Relaxed structures: ScNiAl4

Films of ScNiAl4 with (110) faces were cut to different thicknesses. Each has the bulk's composition, and bare surfaces. Indices refer to the conventional cell of the ordered crystal (Cmcm). The in-plane lattice was held at the bulk's, and all atoms relaxed.

ScNiAl4 (P21/m), relaxed in r2SCAN+rVV10:
{"group": "P2_1/m", "cell": {"a": 3.949, "b": 6.512, "c": 7.687, "beta": 104.86}, "sites": [["Al", "2a", 0, 0, 0], ["Al", "2e", 0.4273, 0.75, 0.8543], ["Al", "4f", 0.1862, 0.0509, 0.3724], ["Ni", "2e", 0.2724, 0.75, 0.5447], ["Sc", "2e", 0.3782, 0.25, 0.7563]]}

The (110) surface of ScNiAl4 (P21/m), 3.8 Å film, relaxed in r2SCAN:
12
Lattice="6.5248 0 0 0 7.6998 0 0 0 16.2692" pbc="T T F"
Al 1.631 0.549 6.764
Sc 4.894 1.336 7.048
Ni 1.631 2.824 7.164
Al 3.618 3.999 7.211
Al 6.169 3.999 7.211
Al 0 6.684 8.135
Al 3.262 6.684 8.135
Al 0.356 1.669 9.058
Al 2.907 1.669 9.058
Ni 4.894 2.844 9.106
Sc 1.631 4.332 9.221
Al 4.894 5.119 9.505

The (110) surface of ScNiAl4 (P21/m), 3.8 Å film, relaxed in PBEsol:
12
Lattice="6.5113 0 0 0 7.6853 0 0 0 16.2692" pbc="T T F"
Al 1.628 0.544 6.738
Sc 4.883 1.344 7.067
Ni 1.628 2.805 7.206
Al 3.6 4.016 7.176
Al 6.167 4.016 7.176
Al 0 6.671 8.135
Al 3.256 6.671 8.135
Al 0.344 1.641 9.093
Al 2.911 1.641 9.093
Ni 4.883 2.852 9.063
Sc 1.628 4.313 9.202
Al 4.883 5.114 9.531

The (110) surface of ScNiAl4 (P21/m), 3.8 Å film, relaxed in r2SCAN+rVV10:
12
Lattice="6.5116 0 0 0 7.6894 0 0 0 16.2692" pbc="T T F"
Al 1.628 0.547 6.757
Sc 4.884 1.339 7.044
Ni 1.628 2.817 7.175
Al 3.607 4.003 7.205
Al 6.16 4.003 7.205
Al 0 6.675 8.135
Al 3.256 6.675 8.135
Al 0.352 1.657 9.065
Al 2.904 1.657 9.065
Ni 4.884 2.843 9.095
Sc 1.628 4.321 9.226
Al 4.884 5.113 9.512

The (110) surface of ScNiAl4 (P21/m), 7.6 Å film, relaxed in r2SCAN:
24
Lattice="6.5248 0 0 0 7.6998 0 0 0 20.0853" pbc="T T F"
Al 1.631 0.441 6.659
Sc 4.894 1.285 6.862
Ni 1.631 2.688 7.139
Al 3.579 3.962 7.352
Al 6.208 3.962 7.352
Al 3.438 6.645 8.062
Al 6.349 6.645 8.062
Al 0.338 1.662 8.874
Al 2.924 1.662 8.874
Ni 4.894 2.846 9.176
Sc 1.631 4.447 9.524
Al 4.894 5.076 9.85
Al 1.631 7.276 10.235
Sc 4.894 0.206 10.561
Ni 1.631 1.806 10.909
Al 3.6 2.991 11.211
Al 6.187 2.991 11.211
Al 0.176 5.707 12.024
Al 3.087 5.707 12.024
Al 0.317 0.69 12.733
Al 2.945 0.69 12.733
Ni 4.894 1.964 12.946
Sc 1.631 3.367 13.224
Al 4.894 4.212 13.426

The (110) surface of ScNiAl4 (P21/m), 7.6 Å film, relaxed in PBEsol:
24
Lattice="6.5113 0 0 0 7.6853 0 0 0 20.0853" pbc="T T F"
Al 1.628 0.447 6.634
Sc 4.883 1.284 6.878
Ni 1.628 2.684 7.159
Al 3.567 3.963 7.348
Al 6.2 3.963 7.348
Al 3.427 6.637 8.057
Al 6.34 6.637 8.057
Al 0.33 1.648 8.879
Al 2.926 1.648 8.879
Ni 4.883 2.859 9.173
Sc 1.628 4.43 9.517
Al 4.883 5.089 9.856
Al 1.628 7.24 10.229
Sc 4.883 0.213 10.568
Ni 1.628 1.784 10.912
Al 3.585 2.995 11.206
Al 6.182 2.995 11.206
Al 0.172 5.691 12.028
Al 3.084 5.691 12.028
Al 0.312 0.68 12.738
Al 2.944 0.68 12.738
Ni 4.883 1.959 12.927
Sc 1.628 3.36 13.207
Al 4.883 4.196 13.451

The (110) surface of ScNiAl4 (P21/m), 7.6 Å film, relaxed in r2SCAN+rVV10:
24
Lattice="6.5116 0 0 0 7.6894 0 0 0 20.0853" pbc="T T F"
Al 1.628 0.442 6.651
Sc 4.884 1.285 6.861
Ni 1.628 2.684 7.143
Al 3.57 3.961 7.352
Al 6.197 3.961 7.352
Al 3.427 6.638 8.065
Al 6.34 6.638 8.065
Al 0.337 1.658 8.875
Al 2.919 1.658 8.875
Ni 4.884 2.845 9.176
Sc 1.628 4.437 9.526
Al 4.884 5.072 9.848
Al 1.628 7.264 10.237
Sc 4.884 0.209 10.559
Ni 1.628 1.801 10.91
Al 3.592 2.988 11.21
Al 6.175 2.988 11.21
Al 0.171 5.698 12.021
Al 3.085 5.698 12.021
Al 0.314 0.685 12.733
Al 2.941 0.685 12.733
Ni 4.884 1.962 12.942
Sc 1.628 3.361 13.225
Al 4.884 4.204 13.434

The (110) surface of ScNiAl4 (P21/m), 11.4 Å film, relaxed in r2SCAN:
36
Lattice="6.5248 0 0 0 7.6998 0 0 0 23.9013" pbc="T T F"
Al 1.631 0.497 6.618
Sc 4.894 1.313 6.877
Ni 1.631 2.72 7.158
Al 3.577 3.981 7.356
Al 6.21 3.981 7.356
Al 3.401 6.663 8.018
Al 6.386 6.663 8.018
Al 0.35 1.671 8.878
Al 2.912 1.671 8.878
Ni 4.894 2.843 9.198
Sc 1.631 4.437 9.538
Al 4.894 5.091 9.715
Al 1.631 7.23 10.213
Sc 4.894 0.215 10.498
Ni 1.631 1.742 10.945
Al 3.587 3 11.243
Al 6.201 3 11.243
Al 0 5.668 11.951
Al 3.262 5.668 11.951
Al 0.324 0.636 12.658
Al 2.938 0.636 12.658
Ni 4.894 1.895 12.956
Sc 1.631 3.422 13.403
Al 4.894 4.107 13.689
Al 1.631 6.245 14.186
Sc 4.894 6.899 14.363
Ni 1.631 0.794 14.703
Al 3.613 1.966 15.023
Al 6.174 1.966 15.023
Al 0.139 4.673 15.883
Al 3.124 4.673 15.883
Al 0.314 7.355 16.545
Al 2.948 7.355 16.545
Ni 4.894 0.916 16.744
Sc 1.631 2.323 17.024
Al 4.894 3.14 17.283

The (110) surface of ScNiAl4 (P21/m), 11.4 Å film, relaxed in PBEsol:
36
Lattice="6.5113 0 0 0 7.6853 0 0 0 23.9013" pbc="T T F"
Al 1.628 0.503 6.6
Sc 4.883 1.312 6.9
Ni 1.628 2.715 7.179
Al 3.566 3.979 7.357
Al 6.201 3.979 7.357
Al 3.39 6.654 8.019
Al 6.377 6.654 8.019
Al 0.343 1.657 8.887
Al 2.913 1.657 8.887
Ni 4.883 2.851 9.201
Sc 1.628 4.421 9.536
Al 4.883 5.099 9.725
Al 1.628 7.198 10.216
Sc 4.883 0.218 10.505
Ni 1.628 1.728 10.947
Al 3.572 3.001 11.244
Al 6.195 3.001 11.244
Al 0 5.657 11.951
Al 3.256 5.657 11.951
Al 0.317 0.629 12.657
Al 2.939 0.629 12.657
Ni 4.883 1.902 12.954
Sc 1.628 3.412 13.397
Al 4.883 4.117 13.685
Al 1.628 6.216 14.176
Sc 4.883 6.894 14.365
Ni 1.628 0.779 14.7
Al 3.598 1.972 15.014
Al 6.169 1.972 15.014
Al 0.134 4.661 15.882
Al 3.122 4.661 15.882
Al 0.31 7.336 16.544
Al 2.946 7.336 16.544
Ni 4.883 0.915 16.723
Sc 1.628 2.318 17.001
Al 4.883 3.127 17.301

The (110) surface of ScNiAl4 (P21/m), 11.4 Å film, relaxed in r2SCAN+rVV10:
36
Lattice="6.5116 0 0 0 7.6894 0 0 0 23.9013" pbc="T T F"
Al 1.628 0.497 6.616
Sc 4.884 1.313 6.879
Ni 1.628 2.716 7.164
Al 3.568 3.98 7.359
Al 6.2 3.98 7.359
Al 3.389 6.655 8.026
Al 6.378 6.655 8.026
Al 0.349 1.666 8.882
Al 2.907 1.666 8.882
Ni 4.884 2.841 9.2
Sc 1.628 4.428 9.543
Al 4.884 5.087 9.719
Al 1.628 7.218 10.219
Sc 4.884 0.217 10.501
Ni 1.628 1.739 10.947
Al 3.579 2.997 11.244
Al 6.189 2.997 11.244
Al 0 5.66 11.951
Al 3.256 5.66 11.951
Al 0.323 0.634 12.658
Al 2.933 0.634 12.658
Ni 4.884 1.893 12.955
Sc 1.628 3.415 13.401
Al 4.884 4.103 13.682
Al 1.628 6.234 14.183
Sc 4.884 6.893 14.358
Ni 1.628 0.79 14.701
Al 3.605 1.965 15.02
Al 6.163 1.965 15.02
Al 0.133 4.666 15.875
Al 3.123 4.666 15.875
Al 0.312 7.341 16.543
Al 2.944 7.341 16.543
Ni 4.884 0.915 16.737
Sc 1.628 2.319 17.022
Al 4.884 3.134 17.285
